Crystal record: PdAu2In3Sn (P-1)

PdAu2In3Sn was derived from PdAu2Sn4 (C2/m) by replacing 75% of the Sn by In in an ordered pattern.

PBEsol: plane-wave DFT (VASP), gave the structure
PET-OMAD-S: machine-learned potential, relaxed for itself

Computing times, on virtual CPUs of a shared Intel Xeon server
Method | k-points | One run
PBEsol (VASP) | 6×6×5 | 4.5 min on 16 CPUs
r2SCAN (VASP) | 6×6×5 | 5.8 min on 16 CPUs
PET-OMAD-S | n/a | under 1 s on 1 CPU
One run is the wall time to compute the 14-atom cell from scratch, at fixed geometry with those k-points, plus any analysis of its bands, orbitals and charges, which differs between methods.

The density of states is a broadened average over interpolated bands, and can be 20% or more from the value at the Fermi level itself. The k-mesh alone changes the proportions of a cell here by 1.3%, so axial ratios and single lattice constants are uncertain by about that much.

The crystal is triclinic (P-1). Its primitive cell in extended XYZ format, in Å:
14
Lattice="6.7487 -1.8671 0.1953 3.293 1.8757 5.9778 -3.5046 -3.8849 5.851" pbc="T T T"
Pd 0 0 0
Pd 3.269 -1.938 6.012
In 6.476 -1.929 2.902
In 0.062 -1.947 9.123
In 1.356 -3.852 6.424
In 1.371 -0.015 6.335
In 5.181 -0.024 5.6
In 5.166 -3.861 5.689
Sn 2.998 -1.984 8.716
Sn 3.539 -1.892 3.308
Au 2.334 -0.005 1.69
Au 5.607 -1.897 7.684
Au 4.203 -3.871 10.335
Au 0.93 -1.979 4.34

Property | Method and value
Formation energy (eV/atom) | PBEsol gives −0.269, PET-OMAD-S gives −0.265
Volume per atom (Å³) | PBEsol gives 21.76, PET-OMAD-S gives 21.62
Bulk modulus (GPa) | PET-OMAD-S gives 66
Density of states within 0.4 eV of E_F (states/eV per atom) | PBEsol gives 0.36

It has no band gap in PBEsol.

At 0 K, PET-OMAD-S finds no imaginary vibration in a supercell of 28 atoms.